Relaxed structures: W2S3Te

In W2S3Te, one S atom in 18 (site 2 of 6) was replaced by P or As. All runs used one cell of 36 atoms, in which the atoms and the lattice relaxed.

W2S3Te (P3m1), relaxed in r2SCAN+D3(BJ) (VASP):
{"group": "P3m1", "cell": {"a": 3.253, "c": 25.624}, "sites": [["S", "1b", "1/3", "2/3", 0.0744], ["S", "1b", "1/3", "2/3", 0.194], ["S", "1b", "1/3", "2/3", 0.5513], ["S", "1c", "2/3", "1/3", 0.3135], ["S", "1c", "2/3", "1/3", 0.4332], ["S", "1c", "2/3", "1/3", 0.8124], ["Te", "1b", "1/3", "2/3", 0.6857], ["Te", "1c", "2/3", "1/3", 0.9469], ["W", "1b", "1/3", "2/3", 0.3733], ["W", "1b", "1/3", "2/3", 0.8712], ["W", "1c", "2/3", "1/3", 0.1342], ["W", "1c", "2/3", "1/3", 0.61]]}

P substituting for S (site 2 of 6) in W2S3Te (P3m1), 1 in 18, relaxed in r2SCAN+D3(BJ) (VASP):
{"group": "P31m", "cell": {"a": 5.649, "c": 25.269}, "sites": [["P", "1a", 0, 0, 0.0698], ["S", "1a", 0, 0, 0.1918], ["S", "1a", 0, 0, 0.5522], ["S", "2b", "1/3", "2/3", 0.0713], ["S", "2b", "1/3", "2/3", 0.1913], ["S", "2b", "1/3", "2/3", 0.5522], ["S", "3c", 0, 0.6666, 0.312], ["S", "3c", 0, 0.6667, 0.433], ["S", "3c", 0, 0.6668, 0.814], ["Te", "1a", 0, 0, 0.688], ["Te", "2b", "1/3", "2/3", 0.688], ["Te", "3c", 0, 0.667, 0.9501], ["W", "1a", 0, 0, 0.3726], ["W", "1a", 0, 0, 0.8734], ["W", "2b", "1/3", "2/3", 0.3726], ["W", "2b", "1/3", "2/3", 0.8732], ["W", "3c", 0, 0.6667, 0.6112], ["W", "3c", 0, 0.6688, 0.1311]]}

P substituting for S (site 2 of 6) in W2S3Te (P3m1), 1 in 18, relaxed in rev-vdW-DF2 (VASP):
{"group": "P31m", "cell": {"a": 5.656, "c": 25.248}, "sites": [["P", "1a", 0, 0, 0.0686], ["S", "1a", 0, 0, 0.192], ["S", "1a", 0, 0, 0.5517], ["S", "2b", "1/3", "2/3", 0.0704], ["S", "2b", "1/3", "2/3", 0.1917], ["S", "2b", "1/3", "2/3", 0.5517], ["S", "3c", 0, 0.6666, 0.3113], ["S", "3c", 0, 0.6667, 0.4336], ["S", "3c", 0, 0.6669, 0.8135], ["Te", "1a", 0, 0, 0.6891], ["Te", "2b", "1/3", "2/3", 0.6891], ["Te", "3c", 0, 0.667, 0.9512], ["W", "1a", 0, 0, 0.3725], ["W", "1a", 0, 0, 0.8736], ["W", "2b", "1/3", "2/3", 0.3725], ["W", "2b", "1/3", "2/3", 0.8733], ["W", "3c", 0, 0.6667, 0.6113], ["W", "3c", 0, 0.6684, 0.1308]]}

As substituting for S (site 2 of 6) in W2S3Te (P3m1), 1 in 18, relaxed in r2SCAN+D3(BJ) (VASP):
{"group": "P31m", "cell": {"a": 5.655, "c": 25.37}, "sites": [["As", "1a", 0, 0, 0.0668], ["S", "1a", 0, 0, 0.1923], ["S", "1a", 0, 0, 0.552], ["S", "2b", "1/3", "2/3", 0.0736], ["S", "2b", "1/3", "2/3", 0.1935], ["S", "2b", "1/3", "2/3", 0.552], ["S", "3c", 0, 0.6666, 0.4332], ["S", "3c", 0, 0.6667, 0.3128], ["S", "3c", 0, 0.6673, 0.8129], ["Te", "1a", 0, 0, 0.6871], ["Te", "2b", "1/3", "2/3", 0.6871], ["Te", "3c", 0, 0.6659, 0.9483], ["W", "1a", 0, 0, 0.3731], ["W", "1a", 0, 0, 0.8723], ["W", "2b", "1/3", "2/3", 0.373], ["W", "2b", "1/3", "2/3", 0.8717], ["W", "3c", 0, 0.6647, 0.1334], ["W", "3c", 0, 0.6667, 0.6107]]}

As substituting for S (site 2 of 6) in W2S3Te (P3m1), 1 in 18, relaxed in rev-vdW-DF2 (VASP):
{"group": "P31m", "cell": {"a": 5.662, "c": 25.353}, "sites": [["As", "1a", 0, 0, 0.0656], ["S", "1a", 0, 0, 0.1927], ["S", "1a", 0, 0, 0.5514], ["S", "2b", "1/3", "2/3", 0.0727], ["S", "2b", "1/3", "2/3", 0.194], ["S", "2b", "1/3", "2/3", 0.5514], ["S", "3c", 0, 0.6666, 0.4338], ["S", "3c", 0, 0.6668, 0.3121], ["S", "3c", 0, 0.6674, 0.8123], ["Te", "1a", 0, 0, 0.6882], ["Te", "2b", "1/3", "2/3", 0.6882], ["Te", "3c", 0, 0.6658, 0.9493], ["W", "1a", 0, 0, 0.373], ["W", "1a", 0, 0, 0.8723], ["W", "2b", "1/3", "2/3", 0.373], ["W", "2b", "1/3", "2/3", 0.8717], ["W", "3c", 0, 0.6644, 0.1332], ["W", "3c", 0, 0.6667, 0.6108]]}
